Relaxed structures: SnSiO4

Biaxial strain was applied to SnSiO4 in the (001) plane. Positive strain is tensile. Indices refer to the conventional cell of the ordered crystal (Pmn21). The atoms and the rest of the lattice relaxed, so that the only stress is the imposed one.

SnSiO4 (Pmn21), -2.4% biaxial strain in the (001) plane, relaxed in PBE (VASP):
{"group": "Pmn2_1", "cell": {"a": 2.915, "b": 8.967, "c": 4.594}, "sites": [["O", "2a", 0, 0.0324, 0.7002], ["O", "2a", 0, 0.2524, 0.277], ["O", "2a", 0, 0.517, 0.6905], ["O", "2a", 0, 0.6988, 0.3355], ["Si", "2a", 0, 0.3916, 0.9997], ["Sn", "2a", 0, 0.8558, 0.9971]]}

SnSiO4 (Pmn21), -1.2% biaxial strain in the (001) plane, relaxed in PBE (VASP):
{"group": "Pmn2_1", "cell": {"a": 2.951, "b": 9.078, "c": 4.533}, "sites": [["O", "2a", 0, 0.035, 0.7026], ["O", "2a", 0, 0.2504, 0.2735], ["O", "2a", 0, 0.5195, 0.697], ["O", "2a", 0, 0.6962, 0.3309], ["Si", "2a", 0, 0.3916, 0.9999], ["Sn", "2a", 0, 0.8558, 0.9961]]}

SnSiO4 (Pmn21), +1.2% biaxial strain in the (001) plane, relaxed in PBE (VASP):
{"group": "Pmn2_1", "cell": {"a": 3.023, "b": 9.298, "c": 4.42}, "sites": [["O", "2a", 0, 0.038, 0.7031], ["O", "2a", 0, 0.2485, 0.2696], ["O", "2a", 0, 0.5226, 0.7073], ["O", "2a", 0, 0.6927, 0.3247], ["Si", "2a", 0, 0.3918, 0.0006], ["Sn", "2a", 0, 0.8558, 0.9946]]}

SnSiO4 (Pmn21), +2.4% biaxial strain in the (001) plane, relaxed in PBE (VASP):
{"group": "Pmn2_1", "cell": {"a": 3.059, "b": 9.408, "c": 4.368}, "sites": [["O", "2a", 0, 0.0389, 0.702], ["O", "2a", 0, 0.2483, 0.2687], ["O", "2a", 0, 0.5235, 0.7115], ["O", "2a", 0, 0.6915, 0.3227], ["Si", "2a", 0, 0.3918, 0.0011], ["Sn", "2a", 0, 0.8556, 0.9941]]}

SnSiO4 (Pmn21), +2.4% biaxial strain in the (001) plane, other dimensions held, relaxed in PBE (VASP):
{"group": "Pmn2_1", "cell": {"a": 3.059, "b": 9.408, "c": 4.475}, "sites": [["O", "2a", 0, 0.0378, 0.6956], ["O", "2a", 0, 0.2492, 0.2715], ["O", "2a", 0, 0.5221, 0.7091], ["O", "2a", 0, 0.6926, 0.328], ["Si", "2a", 0, 0.3919, 0.0014], ["Sn", "2a", 0, 0.8551, 0.9943]]}
